Relaxed structures: Ba2CN2BrI

Hydrostatic pressure was applied to Ba2CN2BrI. The atoms and the lattice relaxed at each pressure.

Ba2CN2BrI (Cm), relaxed in SOGGA (VASP):
{"group": "Cm", "cell": {"a": 10.437, "b": 4.656, "c": 7.89, "beta": 95.74}, "sites": [["Ba", "2a", 0.0004, 0, 0.9996], ["Ba", "2a", 0.353, 0, 0.5949], ["Br", "2a", 0.0425, 0, 0.464], ["C", "2a", 0.176, 0.5, 0.8001], ["I", "2a", 0.3096, 0, 0.1574], ["N", "2a", 0.0644, 0.5, 0.8418], ["N", "2a", 0.2877, 0.5, 0.7587]]}

Ba2CN2BrI (Cm), at 1.5 GPa, relaxed in r2SCAN (our DFT code):
{"group": "Cm", "cell": {"a": 10.566, "b": 4.69, "c": 7.785, "beta": 95.73}, "sites": [["Ba", "2a", 0.0018, 0, 0.0018], ["Ba", "2a", 0.3516, 0, 0.5962], ["Br", "2a", 0.0429, 0, 0.4648], ["C", "2a", 0.1761, 0.5, 0.8], ["I", "2a", 0.3088, 0, 0.1532], ["N", "2a", 0.067, 0.5, 0.8429], ["N", "2a", 0.2853, 0.5, 0.7577]]}

Ba2CN2BrI (Cm), at 1.5 GPa, relaxed in PBEsol (our DFT code):
{"group": "Cm", "cell": {"a": 10.497, "b": 4.627, "c": 7.598, "beta": 95.94}, "sites": [["Ba", "2a", 0.0017, 0, 0.0061], ["Ba", "2a", 0.3518, 0, 0.5959], ["Br", "2a", 0.0429, 0, 0.4616], ["C", "2a", 0.1763, 0.5, 0.8005], ["I", "2a", 0.3079, 0, 0.1508], ["N", "2a", 0.0661, 0.5, 0.8445], ["N", "2a", 0.2868, 0.5, 0.7572]]}

Ba2CN2BrI (Cm), at 1.5 GPa, relaxed in SOGGA (VASP):
{"group": "Cm", "cell": {"a": 10.519, "b": 4.639, "c": 7.47, "beta": 95.95}, "sites": [["Ba", "2a", 0.0024, 0, 0.0066], ["Ba", "2a", 0.3512, 0, 0.5971], ["Br", "2a", 0.0426, 0, 0.4633], ["C", "2a", 0.1764, 0.5, 0.8007], ["I", "2a", 0.3079, 0, 0.1467], ["N", "2a", 0.0663, 0.5, 0.846], ["N", "2a", 0.2867, 0.5, 0.7561]]}

Ba2CN2BrI (Cm), at 3 GPa, relaxed in r2SCAN (our DFT code):
{"group": "Cm", "cell": {"a": 10.602, "b": 4.671, "c": 7.48, "beta": 95.88}, "sites": [["Ba", "2a", 0.003, 0, 0.0059], ["Ba", "2a", 0.3506, 0, 0.5976], ["Br", "2a", 0.0433, 0, 0.466], ["C", "2a", 0.1762, 0.5, 0.8], ["I", "2a", 0.3078, 0, 0.1459], ["N", "2a", 0.0681, 0.5, 0.8462], ["N", "2a", 0.2845, 0.5, 0.755]]}

Ba2CN2BrI (Cm), at 3 GPa, relaxed in PBEsol (our DFT code):
{"group": "Cm", "cell": {"a": 10.526, "b": 4.613, "c": 7.314, "beta": 96.11}, "sites": [["Ba", "2a", 0.0029, 0, 0.0089], ["Ba", "2a", 0.3508, 0, 0.597], ["Br", "2a", 0.0435, 0, 0.4654], ["C", "2a", 0.1763, 0.5, 0.8005], ["I", "2a", 0.307, 0, 0.1428], ["N", "2a", 0.0671, 0.5, 0.8479], ["N", "2a", 0.2858, 0.5, 0.7541]]}

Ba2CN2BrI (Cm), at 3 GPa, relaxed in SOGGA (VASP):
{"group": "Cm", "cell": {"a": 10.544, "b": 4.634, "c": 7.18, "beta": 96.11}, "sites": [["Ba", "2a", 0.0035, 0, 0.0085], ["Ba", "2a", 0.3501, 0, 0.5985], ["Br", "2a", 0.0432, 0, 0.4689], ["C", "2a", 0.1764, 0.5, 0.8005], ["I", "2a", 0.3073, 0, 0.138], ["N", "2a", 0.0674, 0.5, 0.85], ["N", "2a", 0.2856, 0.5, 0.7522]]}

Ba2CN2BrI (Cm), at 6 GPa, relaxed in r2SCAN (our DFT code):
{"group": "Cm", "cell": {"a": 10.595, "b": 4.638, "c": 7.086, "beta": 96.16}, "sites": [["Ba", "2a", 0.004, 0, 0.0088], ["Ba", "2a", 0.35, 0, 0.5991], ["Br", "2a", 0.0446, 0, 0.473], ["C", "2a", 0.176, 0.5, 0.7995], ["I", "2a", 0.3065, 0, 0.1355], ["N", "2a", 0.0695, 0.5, 0.8522], ["N", "2a", 0.283, 0.5, 0.7485]]}

Ba2CN2BrI (Cm), at 6 GPa, relaxed in PBEsol (our DFT code):
{"group": "Cm", "cell": {"a": 10.518, "b": 4.592, "c": 6.919, "beta": 96.42}, "sites": [["Ba", "2a", 0.0038, 0, 0.011], ["Ba", "2a", 0.3502, 0, 0.5983], ["Br", "2a", 0.045, 0, 0.4753], ["C", "2a", 0.1761, 0.5, 0.7998], ["I", "2a", 0.3058, 0, 0.1308], ["N", "2a", 0.0686, 0.5, 0.8548], ["N", "2a", 0.284, 0.5, 0.7466]]}

Ba2CN2BrI (Cm), at 6 GPa, relaxed in SOGGA (VASP):
{"group": "Cm", "cell": {"a": 10.516, "b": 4.6, "c": 6.835, "beta": 96.5}, "sites": [["Ba", "2a", 0.0039, 0, 0.0106], ["Ba", "2a", 0.35, 0, 0.599], ["Br", "2a", 0.045, 0, 0.4782], ["C", "2a", 0.1761, 0.5, 0.7998], ["I", "2a", 0.3058, 0, 0.1275], ["N", "2a", 0.0688, 0.5, 0.8569], ["N", "2a", 0.2839, 0.5, 0.7446]]}
